Relaxed structures: Mg4Sc6HfZr

Biaxial strain was applied to Mg4Sc6HfZr in the (001) plane. Positive strain is tensile. The atoms and the rest of the lattice relaxed, so that the only stress is the imposed one.

Mg4Sc6HfZr (I4/mmm), relaxed in HISS:
{"group": "I4/mmm", "cell": {"a": 4.663, "c": 26.22}, "sites": [["Hf", "2a", 0, 0, 0], ["Mg", "4e", 0, 0, 0.1675], ["Mg", "4e", 0, 0, 0.3327], ["Sc", "4d", 0, 0.5, 0.25], ["Sc", "8g", 0, 0.5, 0.082], ["Zr", "2b", 0, 0, 0.5]]}

Mg4Sc6HfZr (I4/mmm), -2% biaxial strain in the (001) plane, relaxed in r2SCAN:
{"group": "I4/mmm", "cell": {"a": 4.52, "c": 27.321}, "sites": [["Hf", "2a", 0, 0, 0], ["Mg", "4e", 0, 0, 0.1675], ["Mg", "4e", 0, 0, 0.3326], ["Sc", "4d", 0, 0.5, 0.25], ["Sc", "8g", 0, 0.5, 0.0814], ["Zr", "2b", 0, 0, 0.5]]}

Mg4Sc6HfZr (I4/mmm), -2% biaxial strain in the (001) plane, relaxed in PBEsol:
{"group": "I4/mmm", "cell": {"a": 4.455, "c": 27.108}, "sites": [["Hf", "2a", 0, 0, 0], ["Mg", "4e", 0, 0, 0.1672], ["Mg", "4e", 0, 0, 0.3329], ["Sc", "4d", 0, 0.5, 0.25], ["Sc", "8g", 0, 0.5, 0.0806], ["Zr", "2b", 0, 0, 0.5]]}

Mg4Sc6HfZr (I4/mmm), -2% biaxial strain in the (001) plane, relaxed in HSE06:
{"group": "I4/mmm", "cell": {"a": 4.541, "c": 27.212}, "sites": [["Hf", "2a", 0, 0, 0], ["Mg", "4e", 0, 0, 0.1675], ["Mg", "4e", 0, 0, 0.3326], ["Sc", "4d", 0, 0.5, 0.25], ["Sc", "8g", 0, 0.5, 0.0812], ["Zr", "2b", 0, 0, 0.5]]}

Mg4Sc6HfZr (I4/mmm), -2% biaxial strain in the (001) plane, relaxed in HISS:
{"group": "I4/mmm", "cell": {"a": 4.57, "c": 27.039}, "sites": [["Hf", "2a", 0, 0, 0], ["Mg", "4e", 0, 0, 0.1675], ["Mg", "4e", 0, 0, 0.3326], ["Sc", "4d", 0, 0.5, 0.25], ["Sc", "8g", 0, 0.5, 0.0814], ["Zr", "2b", 0, 0, 0.5]]}

Mg4Sc6HfZr (I4/mmm), -1% biaxial strain in the (001) plane, relaxed in r2SCAN:
{"group": "I4/mmm", "cell": {"a": 4.566, "c": 26.952}, "sites": [["Hf", "2a", 0, 0, 0], ["Mg", "4e", 0, 0, 0.1674], ["Mg", "4e", 0, 0, 0.3327], ["Sc", "4d", 0, 0.5, 0.25], ["Sc", "8g", 0, 0.5, 0.0814], ["Zr", "2b", 0, 0, 0.5]]}

Mg4Sc6HfZr (I4/mmm), -1% biaxial strain in the (001) plane, relaxed in PBEsol:
{"group": "I4/mmm", "cell": {"a": 4.5, "c": 26.781}, "sites": [["Hf", "2a", 0, 0, 0], ["Mg", "4e", 0, 0, 0.1672], ["Mg", "4e", 0, 0, 0.3329], ["Sc", "4d", 0, 0.5, 0.25], ["Sc", "8g", 0, 0.5, 0.0805], ["Zr", "2b", 0, 0, 0.5]]}

Mg4Sc6HfZr (I4/mmm), -1% biaxial strain in the (001) plane, relaxed in HSE06:
{"group": "I4/mmm", "cell": {"a": 4.588, "c": 26.824}, "sites": [["Hf", "2a", 0, 0, 0], ["Mg", "4e", 0, 0, 0.1675], ["Mg", "4e", 0, 0, 0.3326], ["Sc", "4d", 0, 0.5, 0.25], ["Sc", "8g", 0, 0.5, 0.0813], ["Zr", "2b", 0, 0, 0.5]]}

Mg4Sc6HfZr (I4/mmm), -1% biaxial strain in the (001) plane, relaxed in HISS:
{"group": "I4/mmm", "cell": {"a": 4.617, "c": 26.625}, "sites": [["Hf", "2a", 0, 0, 0], ["Mg", "4e", 0, 0, 0.1675], ["Mg", "4e", 0, 0, 0.3327], ["Sc", "4d", 0, 0.5, 0.25], ["Sc", "8g", 0, 0.5, 0.0816], ["Zr", "2b", 0, 0, 0.5]]}

Mg4Sc6HfZr (I4/mmm), +1% biaxial strain in the (001) plane, relaxed in r2SCAN:
{"group": "I4/mmm", "cell": {"a": 4.658, "c": 26.192}, "sites": [["Hf", "2a", 0, 0, 0], ["Mg", "4e", 0, 0, 0.1673], ["Mg", "4e", 0, 0, 0.3328], ["Sc", "4d", 0, 0.5, 0.25], ["Sc", "8g", 0, 0.5, 0.0817], ["Zr", "2b", 0, 0, 0.5]]}

Mg4Sc6HfZr (I4/mmm), +1% biaxial strain in the (001) plane, relaxed in PBEsol:
{"group": "I4/mmm", "cell": {"a": 4.591, "c": 26.107}, "sites": [["Hf", "2a", 0, 0, 0], ["Mg", "4e", 0, 0, 0.1672], ["Mg", "4e", 0, 0, 0.3329], ["Sc", "4d", 0, 0.5, 0.25], ["Sc", "8g", 0, 0.5, 0.0806], ["Zr", "2b", 0, 0, 0.5]]}

Mg4Sc6HfZr (I4/mmm), +1% biaxial strain in the (001) plane, relaxed in HSE06:
{"group": "I4/mmm", "cell": {"a": 4.68, "c": 26.052}, "sites": [["Hf", "2a", 0, 0, 0], ["Mg", "4e", 0, 0, 0.1675], ["Mg", "4e", 0, 0, 0.3326], ["Sc", "4d", 0, 0.5, 0.25], ["Sc", "8g", 0, 0.5, 0.0818], ["Zr", "2b", 0, 0, 0.5]]}

Mg4Sc6HfZr (I4/mmm), +1% biaxial strain in the (001) plane, relaxed in HISS:
{"group": "I4/mmm", "cell": {"a": 4.71, "c": 25.757}, "sites": [["Hf", "2a", 0, 0, 0], ["Mg", "4e", 0, 0, 0.1676], ["Mg", "4e", 0, 0, 0.3326], ["Sc", "4d", 0, 0.5, 0.25], ["Sc", "8g", 0, 0.5, 0.0826], ["Zr", "2b", 0, 0, 0.5]]}

Mg4Sc6HfZr (I4/mmm), +2% biaxial strain in the (001) plane, relaxed in r2SCAN:
{"group": "I4/mmm", "cell": {"a": 4.704, "c": 25.815}, "sites": [["Hf", "2a", 0, 0, 0], ["Mg", "4e", 0, 0, 0.1673], ["Mg", "4e", 0, 0, 0.3327], ["Sc", "4d", 0, 0.5, 0.25], ["Sc", "8g", 0, 0.5, 0.0819], ["Zr", "2b", 0, 0, 0.5]]}

Mg4Sc6HfZr (I4/mmm), +2% biaxial strain in the (001) plane, relaxed in PBEsol:
{"group": "I4/mmm", "cell": {"a": 4.637, "c": 25.759}, "sites": [["Hf", "2a", 0, 0, 0], ["Mg", "4e", 0, 0, 0.1672], ["Mg", "4e", 0, 0, 0.3329], ["Sc", "4d", 0, 0.5, 0.25], ["Sc", "8g", 0, 0.5, 0.0808], ["Zr", "2b", 0, 0, 0.5]]}

Mg4Sc6HfZr (I4/mmm), +2% biaxial strain in the (001) plane, relaxed in HSE06:
{"group": "I4/mmm", "cell": {"a": 4.727, "c": 25.664}, "sites": [["Hf", "2a", 0, 0, 0], ["Mg", "4e", 0, 0, 0.1675], ["Mg", "4e", 0, 0, 0.3326], ["Sc", "4d", 0, 0.5, 0.25], ["Sc", "8g", 0, 0.5, 0.0823], ["Zr", "2b", 0, 0, 0.5]]}

Mg4Sc6HfZr (I4/mmm), +2% biaxial strain in the (001) plane, relaxed in HISS:
{"group": "I4/mmm", "cell": {"a": 4.757, "c": 25.297}, "sites": [["Hf", "2a", 0, 0, 0], ["Mg", "4e", 0, 0, 0.1677], ["Mg", "4e", 0, 0, 0.3324], ["Sc", "4d", 0, 0.5, 0.25], ["Sc", "8g", 0, 0.5, 0.0834], ["Zr", "2b", 0, 0, 0.5]]}

Mg4Sc6HfZr (I4/mmm), +2% biaxial strain in the (001) plane, other dimensions held, relaxed in r2SCAN:
{"group": "I4/mmm", "cell": {"a": 4.704, "c": 26.568}, "sites": [["Hf", "2a", 0, 0, 0], ["Mg", "4e", 0, 0, 0.1672], ["Mg", "4e", 0, 0, 0.3329], ["Sc", "4d", 0, 0.5, 0.25], ["Sc", "8g", 0, 0.5, 0.0809], ["Zr", "2b", 0, 0, 0.5]]}

Mg4Sc6HfZr (I4/mmm), +2% biaxial strain in the (001) plane, other dimensions held, relaxed in PBEsol:
{"group": "I4/mmm", "cell": {"a": 4.637, "c": 26.445}, "sites": [["Hf", "2a", 0, 0, 0], ["Mg", "4e", 0, 0, 0.167], ["Mg", "4e", 0, 0, 0.3331], ["Sc", "4d", 0, 0.5, 0.25], ["Sc", "8g", 0, 0.5, 0.0799], ["Zr", "2b", 0, 0, 0.5]]}

Mg4Sc6HfZr (I4/mmm), +2% biaxial strain in the (001) plane, other dimensions held, relaxed in HSE06:
{"group": "I4/mmm", "cell": {"a": 4.727, "c": 26.438}, "sites": [["Hf", "2a", 0, 0, 0], ["Mg", "4e", 0, 0, 0.1673], ["Mg", "4e", 0, 0, 0.3328], ["Sc", "4d", 0, 0.5, 0.25], ["Sc", "8g", 0, 0.5, 0.081], ["Zr", "2b", 0, 0, 0.5]]}

Mg4Sc6HfZr (I4/mmm), +2% biaxial strain in the (001) plane, other dimensions held, relaxed in HISS:
{"group": "I4/mmm", "cell": {"a": 4.757, "c": 26.208}, "sites": [["Hf", "2a", 0, 0, 0], ["Mg", "4e", 0, 0, 0.1673], ["Mg", "4e", 0, 0, 0.3328], ["Sc", "4d", 0, 0.5, 0.25], ["Sc", "8g", 0, 0.5, 0.0816], ["Zr", "2b", 0, 0, 0.5]]}
